Relaxed structures: WS3

In WS3, a fraction x of the W atoms was replaced by Mo. Every composition used one cell of 16 atoms with 4 of these sites, and the atoms and the lattice relaxed.

MoW3S12 (P4), unstable to distortion according to a learned potential, relaxed in r2SCAN+D3(BJ) (VASP):
{"group": "P4", "cell": {"a": 5.792, "c": 11.361}, "sites": [["Mo", "1b", 0.5, 0.5, 0.6934], ["S", "1a", 0, 0, 0.4912], ["S", "1a", 0, 0, 0.9913], ["S", "1b", 0.5, 0.5, 0.0092], ["S", "1b", 0.5, 0.5, 0.5092], ["S", "4d", 0.1356, 0.637, 0.7496], ["S", "4d", 0.1382, 0.362, 0.2503], ["W", "1a", 0, 0, 0.3056], ["W", "1a", 0, 0, 0.8056], ["W", "1b", 0.5, 0.5, 0.1947]]}

MoW3S12 (P4), unstable to distortion according to a learned potential, relaxed in rev-vdW-DF2 (VASP):
{"group": "P4", "cell": {"a": 5.833, "c": 11.316}, "sites": [["Mo", "1b", 0.5, 0.5, 0.6937], ["S", "1a", 0, 0, 0.4932], ["S", "1a", 0, 0, 0.9931], ["S", "1b", 0.5, 0.5, 0.0073], ["S", "1b", 0.5, 0.5, 0.5074], ["S", "4d", 0.1378, 0.639, 0.7495], ["S", "4d", 0.14, 0.3602, 0.2504], ["W", "1a", 0, 0, 0.3055], ["W", "1a", 0, 0, 0.8053], ["W", "1b", 0.5, 0.5, 0.1949]]}

MoWS6 (P4cc), unstable to distortion according to a learned potential, relaxed in rev-vdW-DF2 (VASP):
{"group": "P4cc", "cell": {"a": 5.824, "c": 11.303}, "sites": [["Mo", "2b", 0.5, 0.5, 0.1934], ["S", "2a", 0, 0, 0.494], ["S", "2b", 0.5, 0.5, 0.007], ["S", "8d", 0.1378, 0.3612, 0.2499], ["W", "2a", 0, 0, 0.306]]}

Mo3WS12 (P4), unstable to distortion according to a learned potential, relaxed in rev-vdW-DF2 (VASP):
{"group": "P4", "cell": {"a": 5.816, "c": 11.278}, "sites": [["Mo", "1a", 0, 0, 0.3067], ["Mo", "1a", 0, 0, 0.8074], ["Mo", "1b", 0.5, 0.5, 0.1925], ["S", "1a", 0, 0, 0.4936], ["S", "1a", 0, 0, 0.9942], ["S", "1b", 0.5, 0.5, 0.0055], ["S", "1b", 0.5, 0.5, 0.5057], ["S", "4d", 0.1366, 0.3633, 0.2494], ["S", "4d", 0.1387, 0.6377, 0.7507], ["W", "1b", 0.5, 0.5, 0.694]]}

MoS3 (P4/ncc), unstable to distortion according to a learned potential, relaxed in r2SCAN+D3(BJ) (VASP):
{"group": "P4/ncc", "origin": 2, "cell": {"a": 5.773, "c": 11.298}, "sites": [["Mo", "4c", 0.25, 0.25, 0.1922], ["S", "4c", 0.25, 0.25, 0.0069], ["S", "8f", 0.1156, 0.6156, 0.25]]}

MoS3 (P4/ncc), unstable to distortion according to a learned potential, relaxed in rev-vdW-DF2 (VASP):
{"group": "P4/ncc", "origin": 2, "cell": {"a": 5.808, "c": 11.258}, "sites": [["Mo", "4c", 0.25, 0.25, 0.1924], ["S", "4c", 0.25, 0.25, 0.0052], ["S", "8f", 0.1134, 0.6134, 0.25]]}
